Relaxed structures: Ba4RhAsBr2

In Ba4RhAsBr2, a fraction x of the Br atoms was replaced by Cl. Every composition used one cell of 8 atoms with 2 of these sites, and the atoms and the lattice relaxed.

Ba4RhAsBr2 (P2/m), relaxed in PBEsol (our DFT code):
{"group": "P2/m", "cell": {"a": 7.9, "b": 4.58, "c": 8.243, "beta": 108.87}, "sites": [["As", "1e", 0.5, 0.5, 0], ["Ba", "2m", 0.2468, 0, 0.7874], ["Ba", "2n", 0.2323, 0.5, 0.2123], ["Br", "1f", 0, 0.5, 0.5], ["Br", "1g", 0.5, 0, 0.5], ["Rh", "1a", 0, 0, 0]]}

Ba4RhAsBr2 (P2/m), relaxed in optB86b-vdW (VASP):
{"group": "P2/m", "cell": {"a": 7.955, "b": 4.612, "c": 8.288, "beta": 108.83}, "sites": [["As", "1e", 0.5, 0.5, 0], ["Ba", "2m", 0.248, 0, 0.7867], ["Ba", "2n", 0.2323, 0.5, 0.2127], ["Br", "1f", 0, 0.5, 0.5], ["Br", "1g", 0.5, 0, 0.5], ["Rh", "1a", 0, 0, 0]]}

Ba4RhAsBr2 (P2/m), relaxed in r2SCAN+D3(BJ) (our DFT code):
{"group": "P2/m", "cell": {"a": 7.994, "b": 4.631, "c": 8.29, "beta": 108.87}, "sites": [["As", "1e", 0.5, 0.5, 0], ["Ba", "2m", 0.2485, 0, 0.7877], ["Ba", "2n", 0.2322, 0.5, 0.2121], ["Br", "1f", 0, 0.5, 0.5], ["Br", "1g", 0.5, 0, 0.5], ["Rh", "1a", 0, 0, 0]]}

Ba4RhAsBr2 (P2/m), relaxed in WC (SIESTA):
{"group": "P2/m", "cell": {"a": 7.86, "b": 4.546, "c": 8.199, "beta": 108.7}, "sites": [["As", "1e", 0.5, 0.5, 0], ["Ba", "2m", 0.2464, 0, 0.7858], ["Ba", "2n", 0.2312, 0.5, 0.213], ["Br", "1f", 0, 0.5, 0.5], ["Br", "1g", 0.5, 0, 0.5], ["Rh", "1a", 0, 0, 0]]}

Ba4RhAsBrCl (P2/m), relaxed in PBEsol (our DFT code):
{"group": "P2/m", "cell": {"a": 7.872, "b": 4.559, "c": 8.084, "beta": 109.07}, "sites": [["As", "1e", 0.5, 0.5, 0], ["Ba", "2m", 0.2434, 0, 0.7805], ["Ba", "2n", 0.2306, 0.5, 0.2158], ["Br", "1g", 0.5, 0, 0.5], ["Cl", "1f", 0, 0.5, 0.5], ["Rh", "1a", 0, 0, 0]]}

Ba4RhAsBrCl (P2/m), relaxed in optB86b-vdW (VASP):
{"group": "P2/m", "cell": {"a": 7.928, "b": 4.591, "c": 8.121, "beta": 109.11}, "sites": [["As", "1e", 0.5, 0.5, 0], ["Ba", "2m", 0.244, 0, 0.7796], ["Ba", "2n", 0.2308, 0.5, 0.2164], ["Br", "1g", 0.5, 0, 0.5], ["Cl", "1f", 0, 0.5, 0.5], ["Rh", "1a", 0, 0, 0]]}

Ba4RhAsBrCl (P2/m), relaxed in r2SCAN+D3(BJ) (our DFT code):
{"group": "P2/m", "cell": {"a": 7.966, "b": 4.611, "c": 8.124, "beta": 109.14}, "sites": [["As", "1e", 0.5, 0.5, 0], ["Ba", "2m", 0.2447, 0, 0.7807], ["Ba", "2n", 0.2306, 0.5, 0.2157], ["Br", "1g", 0.5, 0, 0.5], ["Cl", "1f", 0, 0.5, 0.5], ["Rh", "1a", 0, 0, 0]]}

Ba4RhAsBrCl (P2/m), relaxed in WC (SIESTA):
{"group": "P2/m", "cell": {"a": 7.843, "b": 4.527, "c": 8.039, "beta": 108.88}, "sites": [["As", "1e", 0.5, 0.5, 0], ["Ba", "2m", 0.243, 0, 0.7793], ["Ba", "2n", 0.2296, 0.5, 0.2166], ["Br", "1g", 0.5, 0, 0.5], ["Cl", "1f", 0, 0.5, 0.5], ["Rh", "1a", 0, 0, 0]]}

Ba4RhAsCl2 (P2/m), relaxed in PBEsol (our DFT code):
{"group": "P2/m", "cell": {"a": 7.845, "b": 4.538, "c": 7.968, "beta": 109.45}, "sites": [["As", "1e", 0.5, 0.5, 0], ["Ba", "2m", 0.2429, 0, 0.7776], ["Ba", "2n", 0.2364, 0.5, 0.2227], ["Cl", "1f", 0, 0.5, 0.5], ["Cl", "1g", 0.5, 0, 0.5], ["Rh", "1a", 0, 0, 0]]}

Ba4RhAsCl2 (P2/m), relaxed in optB86b-vdW (VASP):
{"group": "P2/m", "cell": {"a": 7.901, "b": 4.572, "c": 7.988, "beta": 109.45}, "sites": [["As", "1e", 0.5, 0.5, 0], ["Ba", "2m", 0.244, 0, 0.7764], ["Ba", "2n", 0.2365, 0.5, 0.2236], ["Cl", "1f", 0, 0.5, 0.5], ["Cl", "1g", 0.5, 0, 0.5], ["Rh", "1a", 0, 0, 0]]}

Ba4RhAsCl2 (P2/m), relaxed in r2SCAN+D3(BJ) (our DFT code):
{"group": "P2/m", "cell": {"a": 7.941, "b": 4.593, "c": 7.99, "beta": 109.49}, "sites": [["As", "1e", 0.5, 0.5, 0], ["Ba", "2m", 0.2446, 0, 0.7775], ["Ba", "2n", 0.2361, 0.5, 0.2229], ["Cl", "1f", 0, 0.5, 0.5], ["Cl", "1g", 0.5, 0, 0.5], ["Rh", "1a", 0, 0, 0]]}

Ba4RhAsCl2 (P2/m), relaxed in WC (SIESTA):
{"group": "P2/m", "cell": {"a": 7.812, "b": 4.508, "c": 7.936, "beta": 109.26}, "sites": [["As", "1e", 0.5, 0.5, 0], ["Ba", "2m", 0.2428, 0, 0.7765], ["Ba", "2n", 0.2351, 0.5, 0.223], ["Cl", "1f", 0, 0.5, 0.5], ["Cl", "1g", 0.5, 0, 0.5], ["Rh", "1a", 0, 0, 0]]}
